Hf2TiGeSi4 (Pm)

This crystal was modelled from Hf2TiPdSi4 (Pm; itself made from TiSi by substitution) by replacing Pd by Ge.

How was it computed?
GPAW relaxed the cell in PBE, with GPAW's PBE PAW data sets, plane waves to 650 eV, Gaussian smearing of 0.1 eV. A copy was also relaxed with the machine-learned potential PET-OMat-S.

Computing times, on virtual CPUs of a shared server
Method | k-points | One run
PBE (GPAW) | 7×10×5 | 4 min on 8 CPUs
PET-OMat-S | n/a | under 1 s on 1 CPU
One run is the wall time to compute the 8-atom cell from scratch, at fixed geometry with those k-points, plus any analysis of its bands, orbitals and charges, which differs between methods.

The density of states is a broadened average over interpolated bands, and can be 20% or more from the value at the Fermi level itself.

Where are the atoms?
Monoclinic, Pm (No. 6), with a = 5.301 Å, b = 3.598 Å, c = 7.106 Å, β = 90.1°
Si 1b (0.853, 1/2, 0.552), 1a (0.118, 0, 0.433), 1a (0.370, 0, 0.971), 1b (0.651, 1/2, 0.028)
Ti 1b (0.113, 1/2, 0.168)
Ge 1a (0.937, 0, 0.855)
Hf 1b (0.353, 1/2, 0.676), 1a (0.605, 0, 0.318)

What is known of its stability?
At 0 K, PET-OMat-S finds no imaginary vibration in a supercell of 32 atoms.

What does the calculation predict?
Property | Method and value
Formation energy (eV/atom) | PBE gives −0.382, PET-OMat-S gives −0.370
Volume per atom (Å³) | PBE gives 16.94, PET-OMat-S gives 16.89
Bulk modulus (GPa) | PET-OMat-S gives 120
Density of states at E_F (states/eV per atom) | PBE gives 0.45

It has no band gap in PBE, and the states at the Fermi level are mainly Hf d and Ti d.